Relaxed structures: Sn5S6Se4

In a sheet of Sn5S6Se4, one S atom in 12 (site 2 of 3) was replaced by N, Cl or As. All runs used one cell of 30 atoms, in which the atoms and the in-plane lattice relaxed.

A sheet of Sn5S6Se4, relaxed in r2SCAN:
30
Lattice="1.871 16.1583 0 -7.4841 0 0 0 0 16.2936" pbc="T T F"
Se -3.742 2.159 6.536
Se 0 2.159 6.536
Se -5.613 11.82 6.558
Se -1.871 11.82 6.558
S -5.613 5.412 6.692
S -1.871 5.412 6.692
S -3.742 8.583 6.714
S 0 8.583 6.714
S -3.742 15.07 6.705
S 0 15.07 6.705
Sn -5.613 3.273 8.129
Sn -1.871 3.273 8.129
Sn -3.742 6.457 8.147
Sn 0 6.457 8.147
Sn -5.613 16.137 8.142
Sn -1.871 16.137 8.142
Sn -5.613 9.641 8.165
Sn -1.871 9.641 8.165
Sn -3.742 12.935 8.152
Sn 0 12.935 8.152
S -3.742 4.331 9.579
S 0 4.331 9.579
S -5.613 7.502 9.602
S -1.871 7.502 9.602
S -5.613 14.002 9.588
S -1.871 14.002 9.588
Se -5.613 1.094 9.736
Se -1.871 1.094 9.736
Se -3.742 10.755 9.758
Se 0 10.755 9.758

A sheet of Sn5S6Se4, relaxed in PBEsol:
30
Lattice="1.8574 16.0378 0 -7.4288 -0.0001 0 0 0 16.2936" pbc="T T F"
Se -3.714 2.145 6.526
Se 0 2.145 6.526
Se -5.571 11.735 6.546
Se -1.857 11.735 6.546
S -5.572 5.369 6.682
S -1.857 5.369 6.682
S -3.714 8.52 6.698
S 0 8.52 6.698
S -3.714 14.955 6.691
S 0 14.955 6.691
Sn -5.572 3.246 8.134
Sn -1.857 3.246 8.134
Sn -3.714 6.409 8.147
Sn 0 6.409 8.147
Sn -5.571 16.018 8.138
Sn -1.857 16.018 8.138
Sn -5.571 9.571 8.159
Sn -1.857 9.571 8.159
Sn -3.714 12.837 8.156
Sn 0 12.837 8.156
S -3.714 4.297 9.596
S 0 4.298 9.596
S -5.572 7.449 9.612
S -1.857 7.449 9.612
S -5.571 13.901 9.603
S -1.857 13.901 9.603
Se -5.572 1.082 9.747
Se -1.857 1.082 9.747
Se -3.714 10.672 9.768
Se 0 10.672 9.768

N substituting for S (site 2 of 3) in a sheet of Sn5S6Se4, 1 in 12, spin-polarized, relaxed in r2SCAN:
30
Lattice="1.865 16.0638 0 -7.4596 -0.0001 0 0 0 16.2936" pbc="T T F"
Se -3.73 2.139 6.534
Se 0.001 2.086 6.473
S -5.56 5.406 6.606
S -1.9 5.406 6.606
S 0 8.544 6.749
Se -5.597 11.757 6.653
Se -1.863 11.754 6.655
S -3.73 8.568 6.757
S -3.719 14.968 6.774
S -0.01 14.972 6.773
Sn -5.635 3.286 8.073
Sn -1.825 3.286 8.073
Sn -3.73 6.411 8.11
Sn 0 6.355 8.096
Sn -3.731 0.018 8.195
Sn -5.606 9.565 8.235
Sn -1.854 9.561 8.237
Sn -5.593 16.052 8.17
Sn -3.728 12.857 8.252
Sn -0.002 12.865 8.251
N 0 4.288 8.824
S -3.73 4.314 9.539
S -5.617 7.371 9.605
S -1.843 7.368 9.606
S -5.593 13.944 9.675
S -1.866 13.962 9.681
Se -5.628 1.171 9.753
Se -1.832 1.169 9.753
Se -3.728 10.652 9.845
Se -0.002 10.673 9.848

Cl substituting for S (site 2 of 3) in a sheet of Sn5S6Se4, 1 in 12, relaxed in r2SCAN:
30
Lattice="1.8756 16.2019 0 -7.5169 0.0017 0 0 0 16.2936" pbc="T T F"
Se -3.762 2.118 6.418
Se 0.01 2.205 6.533
Se -5.636 11.861 6.567
Se -1.888 11.864 6.57
S -5.684 5.415 6.749
S -1.837 5.424 6.746
S -3.757 8.591 6.741
S -0.005 8.651 6.691
S -3.763 15.11 6.695
S -0.004 15.102 6.694
Sn -5.547 3.215 8.028
Sn -1.968 3.214 8.03
Sn -0.003 6.591 8.108
Sn -1.882 16.134 8.125
Sn -5.643 16.164 8.137
Sn -3.759 6.488 8.198
Sn -5.632 9.693 8.182
Sn -1.89 9.696 8.182
Sn -3.766 12.973 8.17
Sn 0.001 12.966 8.165
S -3.77 4.305 9.56
S -5.668 7.511 9.626
S -1.851 7.515 9.625
S -5.646 14.049 9.606
S -1.879 14.052 9.605
Se -5.626 1.132 9.705
Se -1.892 1.115 9.709
Cl 0.007 4.351 9.673
Se -3.761 10.778 9.789
Se -0.003 10.784 9.778

Cl substituting for S (site 2 of 3) in a sheet of Sn5S6Se4, 1 in 12, relaxed in PBEsol:
30
Lattice="1.8633 16.0817 0 -7.4593 0.0007 0 0 0 16.2936" pbc="T T F"
Se -3.731 2.104 6.411
Se 0.006 2.188 6.525
Se -5.59 11.778 6.557
Se -1.872 11.78 6.559
S -5.636 5.371 6.741
S -1.826 5.377 6.739
S -3.728 8.529 6.725
S -0.003 8.592 6.675
S -3.735 14.989 6.679
S 0.001 14.985 6.678
Sn -5.506 3.188 8.04
Sn -1.951 3.188 8.042
Sn -0.002 6.544 8.109
Sn -5.597 16.041 8.127
Sn -1.866 16.016 8.115
Sn -3.73 6.441 8.198
Sn -5.587 9.625 8.175
Sn -1.874 9.627 8.175
Sn -3.735 12.875 8.177
Sn 0.002 12.868 8.17
S -3.737 4.272 9.578
S -5.621 7.463 9.636
S -1.839 7.466 9.635
S -5.601 13.949 9.619
S -1.862 13.953 9.618
Se -5.586 1.114 9.715
Se -1.874 1.103 9.717
Cl 0.004 4.308 9.679
Se -3.73 10.694 9.8
Se -0.002 10.701 9.788

As substituting for S (site 2 of 3) in a sheet of Sn5S6Se4, 1 in 12, spin-polarized, relaxed in r2SCAN:
30
Lattice="1.8615 16.2118 0 -7.4548 0.001 0 0 0 16.2936" pbc="T T F"
Se 0.001 2.125 6.482
Se -5.597 11.863 6.546
Se -1.861 11.859 6.548
Se -3.729 2.172 6.558
S -5.567 5.445 6.645
S -1.891 5.447 6.642
S -3.73 8.63 6.689
S -0.001 8.594 6.716
S -3.725 15.12 6.708
S -0.007 15.121 6.708
Sn -5.611 3.303 8.11
Sn -1.844 3.303 8.105
Sn -3.729 6.487 8.117
Sn -0.002 6.471 8.14
Sn -3.73 12.971 8.148
Sn -5.586 9.672 8.156
Sn -1.873 9.673 8.157
Sn -0.001 12.967 8.151
Sn -5.593 16.19 8.153
Sn -1.864 16.163 8.166
S -3.725 4.361 9.592
S -5.559 7.555 9.596
S -1.901 7.556 9.594
S -5.594 14.043 9.585
S -1.862 14.022 9.595
Se -5.581 1.075 9.742
Se -1.87 1.079 9.742
Se -0.001 10.782 9.748
As 0 4.357 9.813
Se -3.733 10.807 9.751

As substituting for S (site 2 of 3) in a sheet of Sn5S6Se4, 1 in 12, spin-polarized, relaxed in PBEsol:
30
Lattice="1.8483 16.082 0 -7.3941 0.0001 0 0 0 16.2936" pbc="T T F"
Se -3.698 2.149 6.537
Se 0.001 2.1 6.459
Se -5.551 11.77 6.542
Se -1.844 11.767 6.545
S -5.518 5.402 6.625
S -1.876 5.403 6.623
S 0 8.525 6.704
S -3.698 8.561 6.677
S -3.694 14.994 6.697
S -0.003 14.995 6.698
Sn -5.568 3.275 8.098
Sn -1.826 3.275 8.094
Sn -3.698 6.43 8.118
Sn -0.001 6.412 8.139
Sn -5.54 9.594 8.157
Sn -1.856 9.596 8.158
Sn -3.698 12.867 8.161
Sn 0.002 12.863 8.165
Sn -1.847 16.038 8.16
Sn -5.546 16.065 8.153
S -3.695 4.317 9.599
S -5.513 7.491 9.609
S -1.884 7.492 9.607
S -5.546 13.939 9.607
S -1.845 13.919 9.616
Se -5.533 1.078 9.751
Se -1.858 1.082 9.751
As 0 4.312 9.816
Se -3.702 10.718 9.77
Se 0.001 10.693 9.767
